Crystal record: BaMnCu9As4 (C2/m)

The starting structure is that of BaCu10P4 (C2/m), with the Cu on one of its sites replaced by Mn, and P replaced by As.

VASP relaxed the atoms and the lattice in PBE, with PBE PAW potentials (Mn_pv, Cu, As, Ba_sv_GW), a 520 eV cutoff, Gaussian smearing of 0.1 eV and 7×3×7 k-points along the computed cell's own vectors. The spins are collinear and spin–orbit coupling is left out, so no moment has an orbital part. An atom's moment is the part within a sphere round it, so the atoms' moments needn't add up to the cell's. In a test, such moments on V to Ni lay typically 0.2 to 0.4 μB from measured ordered moments. In a test, a search of spin orders like the one below ended with antiparallel spins for three in four known antiferromagnets, and with parallel ones for seven in eight ferromagnets.

Computing times, on virtual CPUs of a shared Intel Xeon server
Method | k-points | Work | Runs | Total CPU time
PBE (VASP) | 7×3×7 | 1 cell of 30 atoms, relaxed | 3 | 13 h
A total includes any relaxation, mostly from another method's geometry, and further runs for band edges, spin states, other properties or references, whose cells and meshes can differ.

The PBE formation energy is against the pure elements, each relaxed by the same method, and has no fitted corrections. In a test on known compounds, such values lay typically 0.05 eV per atom from measured enthalpies, and over 0.18 in one case of ten. It doesn't show whether the crystal is stable against other compounds.

The crystal is monoclinic (C2/m). Its 30-atom cell in JSON:
{"lattice_angstrom": [[0.0, 4.0399, 0.0], [-0.5955, 0.0, 9.9145], [11.9658, -2.0199, -0.1961]], "species": ["Mn", "Mn", "Cu", "Cu", "Cu", "Cu", "Cu", "Cu", "Cu", "Cu", "Cu", "Cu", "Cu", "Cu", "Cu", "Cu", "Cu", "Cu", "Cu", "Cu", "As", "As", "As", "As", "As", "As", "As", "As", "Ba", "Ba"], "fractional": [[0.7023, 0.3053, 0.4045], [0.2977, 0.6947, 0.5955], [0.8558, 0.8171, 0.7117], [0.0492, 0.0586, 0.0983], [0.7288, 0.5636, 0.4576], [0.9508, 0.9414, 0.9017], [0.8345, 0.5576, 0.6691], [0.2712, 0.4364, 0.5424], [0.4165, 0.7192, 0.8329], [0.4766, 0.1119, 0.9532], [0.0545, 0.4596, 0.1089], [0.2835, 0.9611, 0.567], [0.1442, 0.1829, 0.2883], [0.1655, 0.4424, 0.3309], [0.5251, 0.6182, 0.0503], [0.5234, 0.8881, 0.0468], [0.5835, 0.2808, 0.1671], [0.4749, 0.3818, 0.9497], [0.9455, 0.5404, 0.8911], [0.7165, 0.0389, 0.433], [0.3886, 0.9556, 0.7772], [0.3801, 0.4807, 0.7602], [0.247, 0.1872, 0.4941], [0.6199, 0.5193, 0.2398], [0.6114, 0.0444, 0.2228], [0.0077, 0.7455, 0.0154], [0.753, 0.8128, 0.5059], [0.9923, 0.2545, 0.9846], [0.8565, 0.2103, 0.7129], [0.1435, 0.7897, 0.2871]]}

Spin moments in μB, in the same order of atoms:
PBE: 3.55 3.55 0.01 −0.01 0.04 −0.01 0.01 0.04 0.00 0.00 −0.01 0.01 0.01 0.01 0.00 0.00 0.00 0.00 −0.01 0.01 0.00 −0.01 −0.02 −0.01 0.00 −0.01 −0.02 −0.01 0.00 0.00

Property | Method and value
Net spin moment of the 30-atom cell | PBE gives 7.34 μB
Formation energy | PBE gives −0.164 eV/atom
Volume | PBE gives 15.96 Å³ per atom

In PBE the state given has parallel spins, and no gap or one of under 0.1 eV. Its spins started with sizes of 4 μB on Mn. The crystal was first relaxed from a start with parallel spins, and one other pattern of signs was then tried at that geometry. The first state is the one given. The other had antiparallel spins that cancel, and lay 34 meV per atom of Mn above it. An order that wasn't tried may lie lower. The relaxation kept the symmetry of the atoms and their starting spins. Any distortions of under 0.02 Å were then averaged out.